Computed properties of Pd2NiAg2Cu7 (Pmm2)

Pd2NiAg2Cu7 was modelled from Pt2NiAg2Cu7 (Pmm2; itself made from PtCu3 by substitution) by replacing Pt by Pd.

Structure relaxed by LDA in a DFT program. Relaxed separately: the machine-learned potential MACE-MPA-0 and r2SCAN+rVV10.

Computing times, on virtual CPUs of a shared Intel Xeon (Granite Rapids) server
Method | k-points | One run
LDA | 9×9×3 | 2.5 min on 2 CPUs
r2SCAN+rVV10 | 9×9×3 | 2.4 min on 4 CPUs
MACE-MPA-0 | n/a | under 1 s on 1 CPU
One run is the wall time to compute the 12-atom cell from scratch, at fixed geometry with those k-points, plus any analysis of its bands, orbitals and charges, which differs between methods.

The density of states is a broadened average over interpolated bands, and can be 20% or more from the value at the Fermi level itself. The properties listed below are for a state with no moment on Ni.

The crystal is orthorhombic (Pmm2). Its primitive cell in extended XYZ format, in Å:
12
Lattice="-3.6472 0 0 0 -3.67 0 0 0 11.0066" pbc="T T T"
Ni 0 0 3.531
Cu 0 -1.835 1.767
Cu -1.824 -1.835 11.005
Cu -1.824 0 1.772
Cu -1.824 0 5.517
Cu 0 -1.835 9.229
Cu -1.824 -1.835 7.462
Cu -1.824 0 9.229
Ag 0 -1.835 5.511
Ag -1.824 -1.835 3.56
Pd 0 0 11.001
Pd 0 0 7.462

At 0 K, MACE-MPA-0 finds no imaginary vibration in a supercell of 48 atoms.

Method | Formation energy (eV/atom) | Volume per atom (Å³) | Bulk modulus (GPa) | Density of states within 0.4 eV of E_F (states/eV per atom)
LDA | 0.008 | 12.28 | n/a | 0.43
MACE-MPA-0 | −0.002 | 13.52 | 130 | n/a
r2SCAN+rVV10 | 0.017 | 12.77 | n/a | 0.42

It has no band gap in LDA.